Relaxed structures: LaPdAs

In LaPdAs, every Pd atom was replaced by Ni, Rh or Au. Each began in the structure of LaPdAs, and the atoms and the lattice relaxed within its symmetry.

LaPdAs (P63/mmc), relaxed in TM (VASP):
{"group": "P6_3/mmc", "cell": {"a": 4.389, "c": 7.849}, "sites": [["As", "2d", "1/3", "2/3", 0.75], ["La", "2a", 0, 0, 0], ["Pd", "2c", "1/3", "2/3", 0.25]]}

LaPdAs (P63/mmc), relaxed in HSE06 (our DFT code):
{"group": "P6_3/mmc", "cell": {"a": 4.401, "c": 7.967}, "sites": [["As", "2d", "1/3", "2/3", 0.75], ["La", "2a", 0, 0, 0], ["Pd", "2c", "1/3", "2/3", 0.25]]}

LaPdAs (P63/mmc), relaxed in rev-vdW-DF2 (CP2K):
{"group": "P6_3/mmc", "cell": {"a": 4.428, "c": 8.004}, "sites": [["As", "2d", "1/3", "2/3", 0.75], ["La", "2a", 0, 0, 0], ["Pd", "2c", "1/3", "2/3", 0.25]]}

LaNiAs (P63/mmc), relaxed in r2SCAN (our DFT code):
{"group": "P6_3/mmc", "cell": {"a": 4.154, "c": 8.248}, "sites": [["As", "2d", "1/3", "2/3", 0.75], ["La", "2a", 0, 0, 0], ["Ni", "2c", "1/3", "2/3", 0.25]]}

LaNiAs (P63/mmc), relaxed in TM (VASP):
{"group": "P6_3/mmc", "cell": {"a": 4.132, "c": 8.113}, "sites": [["As", "2d", "1/3", "2/3", 0.75], ["La", "2a", 0, 0, 0], ["Ni", "2c", "1/3", "2/3", 0.25]]}

LaRhAs (P63/mmc), relaxed in r2SCAN (our DFT code):
{"group": "P6_3/mmc", "cell": {"a": 4.263, "c": 8.404}, "sites": [["As", "2d", "1/3", "2/3", 0.75], ["La", "2a", 0, 0, 0], ["Rh", "2c", "1/3", "2/3", 0.25]]}

LaRhAs (P63/mmc), relaxed in PBEsol (our DFT code):
{"group": "P6_3/mmc", "cell": {"a": 4.239, "c": 8.208}, "sites": [["As", "2d", "1/3", "2/3", 0.75], ["La", "2a", 0, 0, 0], ["Rh", "2c", "1/3", "2/3", 0.25]]}

LaRhAs (P63/mmc), relaxed in TM (VASP):
{"group": "P6_3/mmc", "cell": {"a": 4.263, "c": 8.195}, "sites": [["As", "2d", "1/3", "2/3", 0.75], ["La", "2a", 0, 0, 0], ["Rh", "2c", "1/3", "2/3", 0.25]]}

LaRhAs (P63/mmc), relaxed in HSE06 (our DFT code):
{"group": "P6_3/mmc", "cell": {"a": 4.25, "c": 8.362}, "sites": [["As", "2d", "1/3", "2/3", 0.75], ["La", "2a", 0, 0, 0], ["Rh", "2c", "1/3", "2/3", 0.25]]}

LaRhAs (P63/mmc), relaxed in rev-vdW-DF2 (CP2K):
{"group": "P6_3/mmc", "cell": {"a": 4.311, "c": 8.291}, "sites": [["As", "2d", "1/3", "2/3", 0.75], ["La", "2a", 0, 0, 0], ["Rh", "2c", "1/3", "2/3", 0.25]]}

LaAuAs (P63/mmc), unstable to distortion according to a learned potential, relaxed in TM (VASP):
{"group": "P6_3/mmc", "cell": {"a": 4.396, "c": 8.308}, "sites": [["As", "2d", "1/3", "2/3", 0.75], ["Au", "2c", "1/3", "2/3", 0.25], ["La", "2a", 0, 0, 0]]}

LaAuAs (P63/mmc), held on the lattice of LaPdAs, relaxed in r2SCAN (our DFT code):
{"group": "P6_3/mmc", "cell": {"a": 4.407, "c": 8.006}, "sites": [["As", "2d", "1/3", "2/3", 0.75], ["Au", "2c", "1/3", "2/3", 0.25], ["La", "2a", 0, 0, 0]]}

LaAuAs (P63/mmc), held on the lattice of LaPdAs, relaxed in PBEsol (our DFT code):
{"group": "P6_3/mmc", "cell": {"a": 4.362, "c": 7.883}, "sites": [["As", "2d", "1/3", "2/3", 0.75], ["Au", "2c", "1/3", "2/3", 0.25], ["La", "2a", 0, 0, 0]]}

LaAuAs (P63/mmc), held on the lattice of LaPdAs, relaxed in TM (VASP):
{"group": "P6_3/mmc", "cell": {"a": 4.389, "c": 7.849}, "sites": [["As", "2d", "1/3", "2/3", 0.75], ["Au", "2c", "1/3", "2/3", 0.25], ["La", "2a", 0, 0, 0]]}

LaAuAs (P63/mmc), held on the lattice of LaPdAs, relaxed in HSE06 (our DFT code):
{"group": "P6_3/mmc", "cell": {"a": 4.401, "c": 7.967}, "sites": [["As", "2d", "1/3", "2/3", 0.75], ["Au", "2c", "1/3", "2/3", 0.25], ["La", "2a", 0, 0, 0]]}
